Sn6O (P-31m)

Sn6O was modelled from Ti6O (P-31m) by replacing Ti by Sn.

Structure relaxed by PBEsol in the program VASP. Relaxed separately: the machine-learned potential CHGNet 0.3.0.

Computing times, on virtual CPUs of a shared server
Method | k-points | One run
PBEsol (VASP) | 9×9×8 | 4.4 min on 2 CPUs
revTPSS (VASP) | 9×9×8 | 4.3 min on 6 CPUs
CHGNet 0.3.0 | n/a | under 1 s on 1 CPU
One run is the wall time to compute the 7-atom cell from scratch, at fixed geometry with those k-points, plus any analysis of its bands, orbitals and charges, which differs between methods.

A machine-learned potential finds that this structure, once disturbed, distorts and gains at least 73 meV per atom. The density of states is a broadened average over interpolated bands, and can be 20% or more from the value at the Fermi level itself.

The crystal is trigonal (P-31m). Its primitive cell in extended XYZ format, in Å:
7
Lattice="6.0781 0 0 -3.0391 5.2638 0 0 0 5.1559" pbc="T T T"
O 0 0 0
Sn 1.99 3.446 1.287
Sn -1.99 3.446 3.869
Sn 3.979 0 3.869
Sn 1.05 1.818 3.869
Sn -1.05 1.818 1.287
Sn 2.099 0 1.287

At 0 K, CHGNet 0.3.0 finds it unstable, with imaginary vibration at the zone centre (down to 224i cm⁻¹).

Property | PBEsol | CHGNet 0.3.0
Formation energy (eV/atom) | −0.179 | n/a
Volume per atom (Å³) | 23.57 | 24.77
Density of states at E_F (states/eV per atom) | 0.54 | n/a

It has no band gap in PBEsol, and the states at the Fermi level are mainly Sn p. The tight-binding model GFN1-xTB disagrees on the volume per atom, giving 18.08 Å³.